Trigonal RhAgF6 from first principles

The starting structure is a calculated one from the Materials Cloud three-dimensional crystals database, as copied in the data set Massive Atomic Diversity.

Method
Structure relaxed by r2SCAN in the program VASP. Relaxed separately: PBEsol (GPAW).

Computing times, on virtual CPUs of a shared Intel Xeon server
Method | k-points | One run
r2SCAN (VASP) | 9×9×9 | not given
r2SCAN (GPAW) | 9×9×9 | 27 min on 8 CPUs
PBEsol (GPAW) | 9×9×9 | 6.7 min on 8 CPUs
TM (VASP) | 9×9×9 | not given
HSE06 (VASP) | 5×5×5 | not given
RPA@r2SCAN (VASP) | n/a | not given
One run is the wall time to compute the 8-atom cell from scratch, at fixed geometry with those k-points, plus any analysis of its bands, orbitals and charges, which differs between methods. The RPA's time for a cell covers about twenty starts of its program, on the primitive cell and several k-meshes, which count as one run.

r2SCAN often misses the gap of magnetic compounds like this one. The density of states is a broadened average over interpolated bands, and can be 20% or more from the value at the Fermi level itself. The spins were started parallel, and another order may lie lower.

Structure
The crystal is trigonal (R-3). Its primitive cell in JSON:
{"lattice_angstrom": [[2.5094, 1.4488, 4.8367], [-2.5094, 1.4488, 4.8367], [0.0, -2.8977, 4.8367]], "species": ["F", "F", "F", "F", "F", "F", "Rh", "Ag"], "fractional": [[0.8946, 0.2762, 0.5583], [0.1054, 0.7238, 0.4417], [0.2762, 0.5583, 0.8946], [0.7238, 0.4417, 0.1054], [0.5583, 0.8946, 0.2762], [0.4417, 0.1054, 0.7238], [0.5, 0.5, 0.5], [0.0, 0.0, 0.0]]}

Properties
Property | Method and value
Formation energy (eV/atom) | r2SCAN gives −1.593, PBEsol gives −1.334
Spin moment per atom (μB) | r2SCAN gives 0.25, PBEsol gives 0.25
Volume per atom (Å³) | r2SCAN gives 13.19, PBEsol gives 13.50
Density of states at E_F (states/eV per atom) | r2SCAN gives 0.51, PBEsol gives 0.68

It has no band gap in r2SCAN, and the states at the Fermi level are mainly Rh d and F p. The machine-learned potential SevenNet-0 disagrees on the volume per atom, giving 15.44 Å³.

Stability
At 0 K, the machine-learned potential SevenNet-0 finds no imaginary vibration in a supercell of 64 atoms. The RPA's numerical error is about 5 meV per atom in a crystal with a clear gap and 15 in one without (40 in a magnetic metal), or at times three times that, so it doesn't resolve smaller differences. In RPA@r2SCAN (VASP), at the r2SCAN geometry, this crystal's formation energy from the elements is −1.283 eV/atom.